Relaxed structures: Sc4InAlN6

In Sc4InAlN6, one N atom in 24 (site 1 of 6) was replaced by C, O or P. All runs used one cell of 48 atoms, in which the atoms and the lattice relaxed.

Sc4InAlN6 (P3m1), relaxed in r2SCAN+rVV10:
{"group": "P3m1", "cell": {"a": 3.155, "c": 15.326}, "sites": [["Al", "1c", "2/3", "1/3", 0.3323], ["In", "1a", 0, 0, 0.6628], ["N", "1a", 0, 0, 0.4055], ["N", "1a", 0, 0, 0.9201], ["N", "1b", "1/3", "2/3", 0.2592], ["N", "1b", "1/3", "2/3", 0.7528], ["N", "1c", "2/3", "1/3", 0.0897], ["N", "1c", "2/3", "1/3", 0.5726], ["Sc", "1a", 0, 0, 0.1747], ["Sc", "1b", "1/3", "2/3", 0.0049], ["Sc", "1b", "1/3", "2/3", 0.4903], ["Sc", "1c", "2/3", "1/3", 0.835]]}

C substituting for N (site 1 of 6) in Sc4InAlN6 (P3m1), 1 in 24, spin-polarized, relaxed in r2SCAN:
{"group": "P3m1", "cell": {"a": 6.328, "c": 15.405}, "sites": [["Al", "1b", "1/3", "2/3", 0.3324], ["Al", "3d", 0.3329, 0.1665, 0.3326], ["C", "1a", 0, 0, 0.9203], ["In", "1a", 0, 0, 0.6628], ["In", "3d", 0.0008, 0.5004, 0.6619], ["N", "1a", 0, 0, 0.4054], ["N", "1b", "1/3", "2/3", 0.0909], ["N", "1b", "1/3", "2/3", 0.5714], ["N", "1c", "2/3", "1/3", 0.2598], ["N", "1c", "2/3", "1/3", 0.7515], ["N", "3d", 0.0001, 0.5, 0.9201], ["N", "3d", 0.1666, 0.3333, 0.2598], ["N", "3d", 0.1675, 0.335, 0.7513], ["N", "3d", 0.3332, 0.1666, 0.572], ["N", "3d", 0.3348, 0.1674, 0.0912], ["N", "3d", 0.5001, 0.0001, 0.4055], ["Sc", "1a", 0, 0, 0.1749], ["Sc", "1b", "1/3", "2/3", 0.8357], ["Sc", "1c", "2/3", "1/3", 0.0048], ["Sc", "1c", "2/3", "1/3", 0.4901], ["Sc", "3d", 0.1666, 0.3333, 0.49], ["Sc", "3d", 0.1675, 0.335, 0.0062], ["Sc", "3d", 0.3346, 0.1673, 0.834], ["Sc", "3d", 0.5005, 0.001, 0.1754]]}

C substituting for N (site 1 of 6) in Sc4InAlN6 (P3m1), 1 in 24, spin-polarized, relaxed in PBEsol:
{"group": "P3m1", "cell": {"a": 6.302, "c": 15.305}, "sites": [["Al", "1b", "1/3", "2/3", 0.3322], ["Al", "3d", 0.333, 0.1665, 0.3323], ["C", "1a", 0, 0, 0.9206], ["In", "1a", 0, 0, 0.6631], ["In", "3d", 0.0008, 0.5004, 0.6621], ["N", "1a", 0, 0, 0.4056], ["N", "1b", "1/3", "2/3", 0.0908], ["N", "1b", "1/3", "2/3", 0.5708], ["N", "1c", "2/3", "1/3", 0.2593], ["N", "1c", "2/3", "1/3", 0.7524], ["N", "3d", 0.0001, 0.5001, 0.9203], ["N", "3d", 0.1666, 0.3333, 0.2592], ["N", "3d", 0.1675, 0.3349, 0.7522], ["N", "3d", 0.3332, 0.1666, 0.5714], ["N", "3d", 0.3348, 0.1674, 0.0911], ["N", "3d", 0.5001, 0.0001, 0.4057], ["Sc", "1a", 0, 0, 0.1745], ["Sc", "1b", "1/3", "2/3", 0.836], ["Sc", "1c", "2/3", "1/3", 0.0049], ["Sc", "1c", "2/3", "1/3", 0.49], ["Sc", "3d", 0.1666, 0.3333, 0.49], ["Sc", "3d", 0.1676, 0.3352, 0.0061], ["Sc", "3d", 0.3347, 0.1674, 0.8344], ["Sc", "3d", 0.5005, 0.0009, 0.175]]}

C substituting for N (site 1 of 6) in Sc4InAlN6 (P3m1), 1 in 24, spin-polarized, relaxed in r2SCAN+rVV10:
{"group": "P3m1", "cell": {"a": 6.313, "c": 15.385}, "sites": [["Al", "1b", "1/3", "2/3", 0.3325], ["Al", "3d", 0.333, 0.1665, 0.3327], ["C", "1a", 0, 0, 0.92], ["In", "1a", 0, 0, 0.6627], ["In", "3d", 0.0009, 0.5005, 0.6617], ["N", "1a", 0, 0, 0.4055], ["N", "1b", "1/3", "2/3", 0.0908], ["N", "1b", "1/3", "2/3", 0.5714], ["N", "1c", "2/3", "1/3", 0.2599], ["N", "1c", "2/3", "1/3", 0.7512], ["N", "3d", 0, 0.5, 0.92], ["N", "3d", 0.1666, 0.3333, 0.2598], ["N", "3d", 0.1675, 0.3351, 0.7513], ["N", "3d", 0.3332, 0.1666, 0.572], ["N", "3d", 0.3349, 0.1674, 0.0912], ["N", "3d", 0.5001, 0.0001, 0.4055], ["Sc", "1a", 0, 0, 0.1751], ["Sc", "1b", "1/3", "2/3", 0.8356], ["Sc", "1c", "2/3", "1/3", 0.0049], ["Sc", "1c", "2/3", "1/3", 0.4901], ["Sc", "3d", 0.1666, 0.3333, 0.49], ["Sc", "3d", 0.1675, 0.335, 0.0064], ["Sc", "3d", 0.3347, 0.1673, 0.8338], ["Sc", "3d", 0.5005, 0.0011, 0.1756]]}

O substituting for N (site 1 of 6) in Sc4InAlN6 (P3m1), 1 in 24, relaxed in r2SCAN:
{"group": "P3m1", "cell": {"a": 6.314, "c": 15.362}, "sites": [["Al", "1b", "1/3", "2/3", 0.3317], ["Al", "3d", 0.3328, 0.1664, 0.3318], ["In", "1a", 0, 0, 0.6624], ["In", "3d", 0.001, 0.5005, 0.6622], ["N", "1a", 0, 0, 0.4059], ["N", "1b", "1/3", "2/3", 0.0887], ["N", "1b", "1/3", "2/3", 0.573], ["N", "1c", "2/3", "1/3", 0.2594], ["N", "1c", "2/3", "1/3", 0.7541], ["N", "3d", 0.1658, 0.3316, 0.7534], ["N", "3d", 0.1668, 0.3337, 0.2598], ["N", "3d", 0.3316, 0.1658, 0.089], ["N", "3d", 0.3337, 0.1669, 0.5731], ["N", "3d", 0.5, 0.0001, 0.4059], ["N", "3d", 0.5001, 0.0002, 0.9195], ["O", "1a", 0, 0, 0.9196], ["Sc", "1a", 0, 0, 0.1739], ["Sc", "1b", "1/3", "2/3", 0.8363], ["Sc", "1c", "2/3", "1/3", 0.0051], ["Sc", "1c", "2/3", "1/3", 0.4897], ["Sc", "3d", 0.1666, 0.3333, 0.4896], ["Sc", "3d", 0.1688, 0.3376, 0.0067], ["Sc", "3d", 0.3384, 0.1692, 0.8343], ["Sc", "3d", 0.5004, 0.0008, 0.1746]]}

O substituting for N (site 1 of 6) in Sc4InAlN6 (P3m1), 1 in 24, relaxed in PBEsol:
{"group": "P3m1", "cell": {"a": 6.287, "c": 15.27}, "sites": [["Al", "1b", "1/3", "2/3", 0.3316], ["Al", "3d", 0.3329, 0.1664, 0.3317], ["In", "1a", 0, 0, 0.6624], ["In", "3d", 0.0009, 0.5005, 0.6624], ["N", "1a", 0, 0, 0.4061], ["N", "1b", "1/3", "2/3", 0.0886], ["N", "1b", "1/3", "2/3", 0.5724], ["N", "1c", "2/3", "1/3", 0.2589], ["N", "1c", "2/3", "1/3", 0.7549], ["N", "3d", 0.1658, 0.3316, 0.7543], ["N", "3d", 0.1668, 0.3337, 0.2592], ["N", "3d", 0.3317, 0.1658, 0.0889], ["N", "3d", 0.3337, 0.1669, 0.5726], ["N", "3d", 0.5, 0.0001, 0.4061], ["N", "3d", 0.5001, 0.0002, 0.9198], ["O", "1a", 0, 0, 0.9199], ["Sc", "1a", 0, 0, 0.1737], ["Sc", "1b", "1/3", "2/3", 0.8366], ["Sc", "1c", "2/3", "1/3", 0.0052], ["Sc", "1c", "2/3", "1/3", 0.4896], ["Sc", "3d", 0.1667, 0.3333, 0.4895], ["Sc", "3d", 0.1687, 0.3374, 0.0067], ["Sc", "3d", 0.3382, 0.1691, 0.8347], ["Sc", "3d", 0.5003, 0.0007, 0.1743]]}

O substituting for N (site 1 of 6) in Sc4InAlN6 (P3m1), 1 in 24, relaxed in r2SCAN+rVV10:
{"group": "P3m1", "cell": {"a": 6.301, "c": 15.33}, "sites": [["Al", "1b", "1/3", "2/3", 0.3317], ["Al", "3d", 0.3329, 0.1664, 0.3318], ["In", "1a", 0, 0, 0.6624], ["In", "3d", 0.0009, 0.5005, 0.6623], ["N", "1a", 0, 0, 0.406], ["N", "1b", "1/3", "2/3", 0.0887], ["N", "1b", "1/3", "2/3", 0.573], ["N", "1c", "2/3", "1/3", 0.2595], ["N", "1c", "2/3", "1/3", 0.754], ["N", "3d", 0.1658, 0.3316, 0.7534], ["N", "3d", 0.1668, 0.3337, 0.2598], ["N", "3d", 0.3317, 0.1658, 0.089], ["N", "3d", 0.3337, 0.1669, 0.5732], ["N", "3d", 0.5, 0.0001, 0.406], ["N", "3d", 0.5001, 0.0002, 0.9195], ["O", "1a", 0, 0, 0.9196], ["Sc", "1a", 0, 0, 0.1739], ["Sc", "1b", "1/3", "2/3", 0.8362], ["Sc", "1c", "2/3", "1/3", 0.0051], ["Sc", "1c", "2/3", "1/3", 0.4897], ["Sc", "3d", 0.1666, 0.3333, 0.4897], ["Sc", "3d", 0.1688, 0.3375, 0.0066], ["Sc", "3d", 0.3382, 0.1691, 0.8343], ["Sc", "3d", 0.5004, 0.0007, 0.1745]]}

P substituting for N (site 1 of 6) in Sc4InAlN6 (P3m1), 1 in 24, relaxed in r2SCAN:
{"group": "P3m1", "cell": {"a": 6.375, "c": 15.495}, "sites": [["Al", "1b", "1/3", "2/3", 0.3331], ["Al", "3d", 0.3317, 0.1658, 0.3334], ["In", "1a", 0, 0, 0.6619], ["In", "3d", 0.0037, 0.5019, 0.659], ["N", "1a", 0, 0, 0.4057], ["N", "1b", "1/3", "2/3", 0.0948], ["N", "1b", "1/3", "2/3", 0.5695], ["N", "1c", "2/3", "1/3", 0.2611], ["N", "1c", "2/3", "1/3", 0.7467], ["N", "3d", 0.0002, 0.5001, 0.92], ["N", "3d", 0.1664, 0.3329, 0.261], ["N", "3d", 0.1683, 0.3366, 0.7492], ["N", "3d", 0.3329, 0.1664, 0.5711], ["N", "3d", 0.3362, 0.1681, 0.0935], ["N", "3d", 0.5001, 0.0002, 0.4059], ["P", "1a", 0, 0, 0.9203], ["Sc", "1a", 0, 0, 0.1759], ["Sc", "1b", "1/3", "2/3", 0.8373], ["Sc", "1c", "2/3", "1/3", 0.0037], ["Sc", "1c", "2/3", "1/3", 0.4895], ["Sc", "3d", 0.1665, 0.333, 0.4894], ["Sc", "3d", 0.1745, 0.349, 0.012], ["Sc", "3d", 0.3482, 0.1741, 0.8275], ["Sc", "3d", 0.502, 0.0039, 0.1782]]}

P substituting for N (site 1 of 6) in Sc4InAlN6 (P3m1), 1 in 24, relaxed in PBEsol:
{"group": "P3m1", "cell": {"a": 6.347, "c": 15.397}, "sites": [["Al", "1b", "1/3", "2/3", 0.3329], ["Al", "3d", 0.3319, 0.166, 0.3332], ["In", "1a", 0, 0, 0.6622], ["In", "3d", 0.0037, 0.5019, 0.6591], ["N", "1a", 0, 0, 0.406], ["N", "1b", "1/3", "2/3", 0.0949], ["N", "1b", "1/3", "2/3", 0.5688], ["N", "1c", "2/3", "1/3", 0.2606], ["N", "1c", "2/3", "1/3", 0.7473], ["N", "3d", 0.0004, 0.5002, 0.9202], ["N", "3d", 0.1664, 0.3328, 0.2604], ["N", "3d", 0.1683, 0.3366, 0.7502], ["N", "3d", 0.3328, 0.1664, 0.5706], ["N", "3d", 0.3363, 0.1681, 0.0933], ["N", "3d", 0.5001, 0.0002, 0.4061], ["P", "1a", 0, 0, 0.9206], ["Sc", "1a", 0, 0, 0.1757], ["Sc", "1b", "1/3", "2/3", 0.8376], ["Sc", "1c", "2/3", "1/3", 0.0041], ["Sc", "1c", "2/3", "1/3", 0.4895], ["Sc", "3d", 0.1665, 0.3329, 0.4893], ["Sc", "3d", 0.1747, 0.3493, 0.012], ["Sc", "3d", 0.3485, 0.1742, 0.8278], ["Sc", "3d", 0.5019, 0.0038, 0.1779]]}

P substituting for N (site 1 of 6) in Sc4InAlN6 (P3m1), 1 in 24, relaxed in r2SCAN+rVV10:
{"group": "P3m1", "cell": {"a": 6.362, "c": 15.463}, "sites": [["Al", "1b", "1/3", "2/3", 0.3332], ["Al", "3d", 0.3318, 0.1659, 0.3334], ["In", "1a", 0, 0, 0.6619], ["In", "3d", 0.0037, 0.5018, 0.659], ["N", "1a", 0, 0, 0.4058], ["N", "1b", "1/3", "2/3", 0.0949], ["N", "1b", "1/3", "2/3", 0.5695], ["N", "1c", "2/3", "1/3", 0.2612], ["N", "1c", "2/3", "1/3", 0.7465], ["N", "3d", 0.0002, 0.5001, 0.92], ["N", "3d", 0.1664, 0.3329, 0.261], ["N", "3d", 0.1683, 0.3366, 0.7492], ["N", "3d", 0.3328, 0.1664, 0.5711], ["N", "3d", 0.3362, 0.1681, 0.0935], ["N", "3d", 0.5001, 0.0002, 0.4059], ["P", "1a", 0, 0, 0.9202], ["Sc", "1a", 0, 0, 0.1759], ["Sc", "1b", "1/3", "2/3", 0.8371], ["Sc", "1c", "2/3", "1/3", 0.0038], ["Sc", "1c", "2/3", "1/3", 0.4896], ["Sc", "3d", 0.1665, 0.3329, 0.4894], ["Sc", "3d", 0.1745, 0.3491, 0.0119], ["Sc", "3d", 0.3483, 0.1741, 0.8274], ["Sc", "3d", 0.5019, 0.0038, 0.1782]]}
